MgCoGe2O6 (C2/c)

The starting structure is Materials Project mp-1043189.

VASP relaxed the atoms and the lattice in PBE+U, with PBE PAW potentials (O, Mg, Co, Ge_d), a 520 eV cutoff, Gaussian smearing of 0.05 eV, U = 3.32 eV on Co d and 4×4×5 k-points along the computed cell's own vectors. r2SCAN was run once at that geometry, with no U, from the same starting spins. The spins are collinear and spin–orbit coupling is left out, so no moment has an orbital part. An atom's moment is the part within a sphere round it, so the atoms' moments needn't add up to the cell's. In a test, such moments on V to Ni lay typically 0.2 to 0.4 μB from measured ordered moments. In a test, a search of spin orders like the one below ended with antiparallel spins for three in four known antiferromagnets, and with parallel ones for seven in eight ferromagnets.

Computing times, on virtual CPUs of a shared server
Method | k-points | Work | Runs | Total CPU time
PBE+U (VASP) | 4×4×5 | 1 cell of 20 atoms, relaxed | 3 | 1.9 h
r2SCAN (VASP) | 4×4×5 | 1 cell of 20 atoms, fixed geometry | 1 | 74 min
A total includes any relaxation, mostly from another method's geometry, and further runs for band edges, spin states, other properties or references, whose cells and meshes can differ.

The PBE+U formation energy is against the pure elements, each relaxed by the same method but with no U on Co. It includes the fitted corrections of Wang et al. (2021) that the Materials Project uses: −0.687 eV for each O and −1.638 eV for each Co. In a test on known compounds, such values lay typically 0.05 eV per atom from measured enthalpies, and over 0.18 in one case of ten. It doesn't show whether the crystal is stable against other compounds.

The crystal is monoclinic (C2/c). Its 20-atom cell in extended XYZ format, in Å:
20
Lattice="4.8649 -4.5319 -0.003 4.8649 4.5319 -0.003 -0.973 0 5.1487" pbc="T T T"
O 6.119 -0.639 0.509
O 3.124 -0.639 2.06
O 2.638 0.639 4.634
O 5.633 0.639 3.083
O 5.396 -2.193 3.169
O 2.874 -2.193 4.548
O 3.361 2.193 1.974
O 5.883 2.193 0.595
O 8.242 0.836 1.878
O 1.001 0.836 0.69
O 0.515 -0.836 3.265
O 7.755 -0.836 4.452
Mg 4.622 -2.106 1.284
Mg 4.135 2.106 3.859
Co 4.622 3.676 1.284
Co 4.135 -3.676 3.859
Ge 6.518 0.855 1.494
Ge 2.725 0.855 1.074
Ge 2.239 -0.855 3.649
Ge 6.032 -0.855 4.068

Spin moments in μB, in the same order of atoms:
PBE+U: 0.00 0.00 0.00 0.00 0.04 0.04 0.04 0.04 0.05 0.05 0.05 0.05 0.00 0.00 2.74 2.74 0.01 0.01 0.01 0.01
r2SCAN: 0.00 0.00 0.00 0.00 0.05 0.05 0.05 0.05 0.06 0.06 0.06 0.06 0.00 0.00 2.70 2.70 0.01 0.01 0.01 0.01

Net spin moment of the 20-atom cell: PBE+U gives 6.00 μB, r2SCAN gives 6.00 μB
Formation energy: PBE+U gives −2.181 eV/atom
Volume: PBE+U gives 11.35 Å³ per atom

In PBE+U the state given has parallel spins, and a gap at the computed k-points. Its spins started with sizes of 4 μB on Co. The crystal was first relaxed from a start with parallel spins, and one other pattern of signs was then tried at that geometry. The first state is the one given. The other had antiparallel spins that cancel, and lay 104 meV per atom of Co above it. An order that wasn't tried may lie lower. The relaxation kept the symmetry of the atoms and their starting spins. Any distortions of under 0.02 Å were then averaged out.